Relaxed structures: Mn2GaAl2Ge

One point defect at a time was put into Mn2GaAl2Ge: Mn vacancy; Ga vacancy. The perfect cell has 24 atoms. Its lattice was held, and the atoms relaxed.

A neutral Mn vacancy in Mn2GaAl2Ge (P4mm), 24-atom cell, spin-polarized, relaxed in PBE (GPAW):
{"group": "Imm2", "cell": {"a": 7.745, "b": 7.745, "c": 12.062}, "sites": [["Al", "4c", 0.241, 0.5, 0.1394], ["Al", "4c", 0.2476, 0, 0.1527], ["Al", "4d", 0, 0.2428, 0.3498], ["Al", "4d", 0, 0.2505, 0.8565], ["Ga", "4c", 0.2424, 0.5, 0.8702], ["Ga", "4c", 0.2488, 0.5, 0.3549], ["Ge", "4d", 0, 0.2474, 0.6414], ["Ge", "4d", 0, 0.2522, 0.1327], ["Mn", "2a", 0, 0, 0.5025], ["Mn", "2a", 0, 0, 0.999], ["Mn", "2b", 0, 0.5, 0.5003], ["Mn", "8e", 0.2445, 0.2586, 0.5006]]}

A neutral Ga vacancy in Mn2GaAl2Ge (P4mm), 24-atom cell, spin-polarized, relaxed in PBE (GPAW):
{"group": "I4mm", "cell": {"a": 7.745, "c": 12.062}, "sites": [["Al", "2a", 0, 0, 0.3909], ["Al", "2a", 0, 0, 0.896], ["Al", "4b", 0, 0.5, 0.3966], ["Al", "8c", 0.2393, 0.2393, 0.6042], ["Ga", "2a", 0, 0, 0.1069], ["Ga", "4b", 0, 0.5, 0.1093], ["Ge", "8c", 0.2477, 0.2477, 0.3906], ["Mn", "8d", 0, 0.2492, 0.2488], ["Mn", "8d", 0, 0.2493, 0.7526]]}
